Trigonal LaHfTaO6 from first principles

LaHfTaO6 was built from LaTiSbO6 (P312) by replacing Sb by Ta, then replacing Ti by Hf.

VASP relaxed the cell in PBE, with PBE PAW potentials (O, La, Hf_pv, Ta_pv), a 520 eV cutoff, Gaussian smearing of 0.02 eV. That geometry also served for r2SCAN (VASP). A copy was also relaxed with the machine-learned potential PET-OMat-S.

Computing times, on virtual CPUs of a shared server
Method | k-points | One run
PBE (VASP) | 7×7×6 | 3.2 min on 1 CPU
r2SCAN (VASP) | 7×7×6 | 2.9 min on 4 CPUs
PET-OMat-S | n/a | under 1 s on 1 CPU
One run is the wall time to compute the 9-atom cell from scratch, at fixed geometry with those k-points, plus any analysis of its bands, orbitals and charges, which differs between methods.

In PBE, the conduction edge lies off the points of symmetry and was only roughly located, which at times puts the electron mass 10% or more off.

The crystal is trigonal, P312 (No. 149), with a = 5.415 Å, c = 5.154 Å. Its sites are O 6l (0.0107, 0.6385, 0.285); Hf 1f (2/3, 1/3, 1/2); Ta 1d (1/3, 2/3, 1/2); La 1a (0, 0, 0). La has 6 O at 2.47 Å; Hf has 6 O at 2.09 Å; Ta has 6 O at 2.01 Å.

Band gap (eV): PBE gives 4.20, r2SCAN gives 4.70
Formation energy (eV/atom): PBE gives −3.341
Volume per atom (Å³): PBE gives 14.54, PET-OMat-S gives 14.53
Bulk modulus (GPa): PET-OMat-S gives 135
Harmonic-mean electron mass (m_e): PBE gives 1.721
Harmonic-mean hole mass (m_e): PBE gives 2.15

In PBE the gap is indirect; the valence edge is mainly O p. In Quantum ESPRESSO, PBE gives a harmonic-mean electron mass of 1.903 m_e.

At 0 K, PET-OMat-S finds no imaginary vibration in a supercell of 72 atoms.